Relaxed structures: Al2BP2As

In Al2BP2As, one P atom in 18 (next to 1 B) was replaced by Se or Sb. All runs used one cell of 54 atoms, in which the atoms and the lattice relaxed.

Se substituting for P (next to 1 B) in Al2BP2As (P3m1), 1 in 18, relaxed in r2SCAN:
{"group": "R3m", "cell": {"a": 11.127, "c": 27.792}, "sites": [["Al", "9b", 0.1095, 0.5547, 0.8912], ["Al", "9b", 0.1103, 0.2207, 0.8906], ["Al", "9b", 0.1111, 0.5555, 0.2242], ["Al", "9b", 0.2156, 0.4312, 0.7763], ["Al", "9b", 0.2214, 0.1107, 0.441], ["Al", "9b", 0.2219, 0.1109, 0.7739], ["As", "9b", 0.1108, 0.5554, 0.6461], ["As", "9b", 0.1109, 0.5554, 0.9799], ["As", "9b", 0.111, 0.222, 0.6463], ["B", "3a", 0, 0, 0.3375], ["B", "3a", 0, 0, 0.6708], ["B", "3a", 0, 0, 0.9996], ["B", "18c", 0.0006, 0.3346, 0.3373], ["P", "3a", 0, 0, 0.4085], ["P", "3a", 0, 0, 0.7416], ["P", "9b", 0.2218, 0.1109, 0.5256], ["P", "9b", 0.222, 0.4439, 0.5253], ["P", "9b", 0.222, 0.111, 0.1933], ["P", "18c", 0.0011, 0.3342, 0.0749], ["Se", "3a", 0, 0, 0.077]]}

Se substituting for P (next to 1 B) in Al2BP2As (P3m1), 1 in 18, relaxed in PBEsol:
{"group": "R3m", "cell": {"a": 11.064, "c": 27.824}, "sites": [["Al", "9b", 0.1093, 0.5546, 0.8916], ["Al", "9b", 0.1102, 0.2204, 0.8909], ["Al", "9b", 0.1111, 0.5555, 0.2246], ["Al", "9b", 0.2151, 0.4302, 0.7765], ["Al", "9b", 0.2212, 0.1106, 0.4411], ["Al", "9b", 0.2218, 0.1109, 0.7739], ["As", "9b", 0.1107, 0.5553, 0.6464], ["As", "9b", 0.1109, 0.5555, 0.9802], ["As", "9b", 0.111, 0.222, 0.6467], ["B", "3a", 0, 0, 0.0003], ["B", "3a", 0, 0, 0.3373], ["B", "3a", 0, 0, 0.6706], ["B", "18c", 0.0004, 0.3343, 0.3371], ["P", "3a", 0, 0, 0.4079], ["P", "3a", 0, 0, 0.741], ["P", "9b", 0.2217, 0.1108, 0.5254], ["P", "9b", 0.2219, 0.4438, 0.5251], ["P", "9b", 0.222, 0.111, 0.1933], ["P", "18c", 0.0014, 0.3345, 0.0743], ["Se", "3a", 0, 0, 0.0767]]}

Sb substituting for P (next to 1 B) in Al2BP2As (P3m1), 1 in 18, relaxed in r2SCAN:
{"group": "R3m", "cell": {"a": 11.193, "c": 27.819}, "sites": [["Al", "9b", 0.0915, 0.5457, 0.5561], ["Al", "9b", 0.1109, 0.5555, 0.8933], ["Al", "9b", 0.111, 0.5555, 0.2263], ["Al", "9b", 0.2209, 0.1105, 0.1091], ["Al", "9b", 0.2216, 0.4431, 0.4424], ["Al", "9b", 0.222, 0.444, 0.1096], ["As", "9b", 0.222, 0.4441, 0.3536], ["As", "9b", 0.2221, 0.111, 0.0212], ["As", "9b", 0.2222, 0.1111, 0.3538], ["B", "3a", 0, 0, 0.0013], ["B", "3a", 0, 0, 0.3293], ["B", "3a", 0, 0, 0.6624], ["B", "18c", 0.001, 0.3336, 0.996], ["P", "3a", 0, 0, 0.2582], ["P", "3a", 0, 0, 0.5913], ["P", "9b", 0.1092, 0.5546, 0.4722], ["P", "9b", 0.1109, 0.2219, 0.4744], ["P", "9b", 0.111, 0.222, 0.1414], ["P", "18c", 0.0027, 0.3338, 0.2583], ["Sb", "3a", 0, 0, 0.9217]]}

Sb substituting for P (next to 1 B) in Al2BP2As (P3m1), 1 in 18, relaxed in PBEsol:
{"group": "R3m", "cell": {"a": 11.139, "c": 27.824}, "sites": [["Al", "9b", 0.1095, 0.5548, 0.8913], ["Al", "9b", 0.1103, 0.2205, 0.8913], ["Al", "9b", 0.1105, 0.5552, 0.2241], ["Al", "9b", 0.2119, 0.4237, 0.7776], ["Al", "9b", 0.2221, 0.4442, 0.4399], ["Al", "9b", 0.2221, 0.4442, 0.1071], ["As", "9b", 0.1108, 0.5554, 0.9802], ["As", "9b", 0.1109, 0.2218, 0.9792], ["As", "9b", 0.1111, 0.5555, 0.3132], ["B", "3a", 0, 0, 0.3374], ["B", "3a", 0, 0, 0.6704], ["B", "3a", 0, 0, 0.9989], ["B", "18c", 0, 0.3343, 0.3371], ["P", "3a", 0, 0, 0.4082], ["P", "3a", 0, 0, 0.7411], ["P", "9b", 0.2212, 0.4425, 0.8612], ["P", "9b", 0.2218, 0.1109, 0.5254], ["P", "9b", 0.222, 0.111, 0.8583], ["P", "18c", 0.0006, 0.3359, 0.0745], ["Sb", "3a", 0, 0, 0.0785]]}
